Relaxed structures: MgTiZn6

One point defect at a time was put into MgTiZn6: Mg vacancy; Zn-on-Mg antisite; Mg-on-Ti antisite. The perfect cell has 32 atoms. Its lattice was held, and the atoms relaxed.

A neutral Mg vacancy in MgTiZn6 (P4/mmm), 32-atom cell, relaxed in r2SCAN:
{"group": "I4/mmm", "cell": {"a": 7.929, "c": 15.396}, "sites": [["Mg", "2b", 0, 0, 0.5], ["Mg", "4c", 0, 0.5, 0], ["Ti", "4d", 0, 0.5, 0.25], ["Ti", "4e", 0, 0, 0.2534], ["Zn", "8f", 0.25, 0.25, 0.25], ["Zn", "8h", 0.2413, 0.2413, 0], ["Zn", "16n", 0, 0.24, 0.1251], ["Zn", "16n", 0, 0.2528, 0.3726]]}

A neutral Mg vacancy in MgTiZn6 (P4/mmm), 32-atom cell, relaxed in PBEsol:
{"group": "I4/mmm", "cell": {"a": 7.887, "c": 15.329}, "sites": [["Mg", "2b", 0, 0, 0.5], ["Mg", "4c", 0, 0.5, 0], ["Ti", "4d", 0, 0.5, 0.25], ["Ti", "4e", 0, 0, 0.2534], ["Zn", "8f", 0.25, 0.25, 0.25], ["Zn", "8h", 0.2404, 0.2404, 0], ["Zn", "16n", 0, 0.2402, 0.1256], ["Zn", "16n", 0, 0.2528, 0.3724]]}

A neutral Zn-on-Mg antisite in MgTiZn6 (P4/mmm), 32-atom cell, relaxed in r2SCAN:
{"group": "I4/mmm", "cell": {"a": 7.929, "c": 15.396}, "sites": [["Mg", "2b", 0, 0, 0.5], ["Mg", "4c", 0, 0.5, 0], ["Ti", "4d", 0, 0.5, 0.25], ["Ti", "4e", 0, 0, 0.2531], ["Zn", "2a", 0, 0, 0], ["Zn", "8f", 0.25, 0.25, 0.25], ["Zn", "8h", 0.2455, 0.2455, 0], ["Zn", "16n", 0, 0.2453, 0.1272], ["Zn", "16n", 0, 0.2514, 0.3731]]}

A neutral Zn-on-Mg antisite in MgTiZn6 (P4/mmm), 32-atom cell, relaxed in PBEsol:
{"group": "I4/mmm", "cell": {"a": 7.887, "c": 15.329}, "sites": [["Mg", "2b", 0, 0, 0.5], ["Mg", "4c", 0, 0.5, 0], ["Ti", "4d", 0, 0.5, 0.25], ["Ti", "4e", 0, 0, 0.2533], ["Zn", "2a", 0, 0, 0], ["Zn", "8f", 0.25, 0.25, 0.25], ["Zn", "8h", 0.2453, 0.2453, 0], ["Zn", "16n", 0, 0.2452, 0.1275], ["Zn", "16n", 0, 0.2515, 0.3728]]}

A neutral Mg-on-Ti antisite in MgTiZn6 (P4/mmm), 32-atom cell, relaxed in r2SCAN:
{"group": "I4/mmm", "cell": {"a": 7.929, "c": 15.396}, "sites": [["Mg", "2a", 0, 0, 0], ["Mg", "4d", 0, 0.5, 0.25], ["Mg", "4e", 0, 0, 0.2537], ["Ti", "2b", 0, 0, 0.5], ["Ti", "4c", 0, 0.5, 0], ["Zn", "8f", 0.25, 0.25, 0.25], ["Zn", "8h", 0.2481, 0.2481, 0.5], ["Zn", "16n", 0, 0.2532, 0.379], ["Zn", "16n", 0, 0.2533, 0.1256]]}

A neutral Mg-on-Ti antisite in MgTiZn6 (P4/mmm), 32-atom cell, relaxed in PBEsol:
{"group": "I4/mmm", "cell": {"a": 7.887, "c": 15.329}, "sites": [["Mg", "2a", 0, 0, 0], ["Mg", "4d", 0, 0.5, 0.25], ["Mg", "4e", 0, 0, 0.2532], ["Ti", "2b", 0, 0, 0.5], ["Ti", "4c", 0, 0.5, 0], ["Zn", "8f", 0.25, 0.25, 0.25], ["Zn", "8h", 0.2478, 0.2478, 0.5], ["Zn", "16n", 0, 0.253, 0.379], ["Zn", "16n", 0, 0.2538, 0.1251]]}
